Relaxed structures: TaWRu6

One point defect at a time was put into TaWRu6: Ta-on-W antisite; B interstitial. The perfect cell has 32 atoms. Its lattice was held, and the atoms relaxed.

TaWRu6 (P4/mmm), relaxed in PBEsol:
{"group": "P4/mmm", "cell": {"a": 3.835, "c": 7.679}, "sites": [["Ru", "1a", 0, 0, 0], ["Ru", "1b", 0, 0, 0.5], ["Ru", "4i", 0, 0.5, 0.2555], ["Ta", "1c", 0.5, 0.5, 0], ["W", "1d", 0.5, 0.5, 0.5]]}

TaWRu6 (P4/mmm), relaxed in r2SCAN+SOC:
{"group": "P4/mmm", "cell": {"a": 3.852, "c": 7.713}, "sites": [["Ru", "1a", 0, 0, 0], ["Ru", "1b", 0, 0, 0.5], ["Ru", "4i", 0, 0.5, 0.2559], ["Ta", "1c", 0.5, 0.5, 0], ["W", "1d", 0.5, 0.5, 0.5]]}

A neutral Ta-on-W antisite in TaWRu6 (P4/mmm), 32-atom cell, relaxed in r2SCAN:
{"group": "I4/mmm", "cell": {"a": 7.703, "c": 15.425}, "sites": [["Ru", "8f", 0.25, 0.25, 0.25], ["Ru", "8h", 0.2474, 0.2474, 0], ["Ru", "16n", 0, 0.2495, 0.1225], ["Ru", "16n", 0, 0.2532, 0.3769], ["Ta", "2b", 0, 0, 0.5], ["Ta", "4d", 0, 0.5, 0.25], ["Ta", "4e", 0, 0, 0.2514], ["W", "2a", 0, 0, 0], ["W", "4c", 0, 0.5, 0]]}

A neutral Ta-on-W antisite in TaWRu6 (P4/mmm), 32-atom cell, relaxed in PBEsol:
{"group": "I4/mmm", "cell": {"a": 7.669, "c": 15.357}, "sites": [["Ru", "8f", 0.25, 0.25, 0.25], ["Ru", "8h", 0.2476, 0.2476, 0], ["Ru", "16n", 0, 0.2496, 0.1226], ["Ru", "16n", 0, 0.253, 0.3767], ["Ta", "2b", 0, 0, 0.5], ["Ta", "4d", 0, 0.5, 0.25], ["Ta", "4e", 0, 0, 0.2513], ["W", "2a", 0, 0, 0], ["W", "4c", 0, 0.5, 0]]}

A neutral Ta-on-W antisite in TaWRu6 (P4/mmm), 32-atom cell, relaxed in r2SCAN+SOC:
{"group": "I4/mmm", "cell": {"a": 7.703, "c": 15.427}, "sites": [["Ru", "8f", 0.25, 0.25, 0.25], ["Ru", "8h", 0.2474, 0.2474, 0], ["Ru", "16n", 0, 0.2496, 0.1225], ["Ru", "16n", 0, 0.2532, 0.3769], ["Ta", "2b", 0, 0, 0.5], ["Ta", "4d", 0, 0.5, 0.25], ["Ta", "4e", 0, 0, 0.2514], ["W", "2a", 0, 0, 0], ["W", "4c", 0, 0.5, 0]]}

A neutral B interstitial in TaWRu6 (P4/mmm), 32-atom cell, relaxed in r2SCAN:
{"group": "I4mm", "cell": {"a": 7.703, "c": 15.425}, "sites": [["B", "2a", 0, 0, 0.6238], ["Ru", "2a", 0, 0, 0.0006], ["Ru", "2a", 0, 0, 0.2503], ["Ru", "2a", 0, 0, 0.493], ["Ru", "2a", 0, 0, 0.7564], ["Ru", "4b", 0, 0.5, 0.2515], ["Ru", "4b", 0, 0.5, 0.4991], ["Ru", "8d", 0, 0.2483, 0.1284], ["Ru", "8d", 0, 0.2512, 0.3716], ["Ru", "8d", 0, 0.2513, 0.8729], ["Ru", "8d", 0, 0.2639, 0.6271], ["Ta", "8c", 0.2471, 0.2471, 0.999], ["W", "8c", 0.2477, 0.2477, 0.2516]]}

A neutral B interstitial in TaWRu6 (P4/mmm), 32-atom cell, relaxed in PBEsol:
{"group": "I4mm", "cell": {"a": 7.669, "c": 15.357}, "sites": [["B", "2a", 0, 0, 0.6238], ["Ru", "2a", 0, 0, 0.0006], ["Ru", "2a", 0, 0, 0.2503], ["Ru", "2a", 0, 0, 0.4927], ["Ru", "2a", 0, 0, 0.7565], ["Ru", "4b", 0, 0.5, 0.2515], ["Ru", "4b", 0, 0.5, 0.4991], ["Ru", "8d", 0, 0.2481, 0.1282], ["Ru", "8d", 0, 0.2513, 0.3718], ["Ru", "8d", 0, 0.2513, 0.8731], ["Ru", "8d", 0, 0.2643, 0.627], ["Ta", "8c", 0.2474, 0.2474, 0.9991], ["W", "8c", 0.2479, 0.2479, 0.2515]]}

A neutral B interstitial in TaWRu6 (P4/mmm), 32-atom cell, relaxed in r2SCAN+SOC:
{"group": "I4mm", "cell": {"a": 7.703, "c": 15.427}, "sites": [["B", "2a", 0, 0, 0.6238], ["Ru", "2a", 0, 0, 0.0006], ["Ru", "2a", 0, 0, 0.2503], ["Ru", "2a", 0, 0, 0.493], ["Ru", "2a", 0, 0, 0.7564], ["Ru", "4b", 0, 0.5, 0.2515], ["Ru", "4b", 0, 0.5, 0.4991], ["Ru", "8d", 0, 0.2483, 0.1284], ["Ru", "8d", 0, 0.2512, 0.3717], ["Ru", "8d", 0, 0.2513, 0.8729], ["Ru", "8d", 0, 0.2639, 0.6271], ["Ta", "8c", 0.2471, 0.2471, 0.999], ["W", "8c", 0.2477, 0.2477, 0.2516]]}
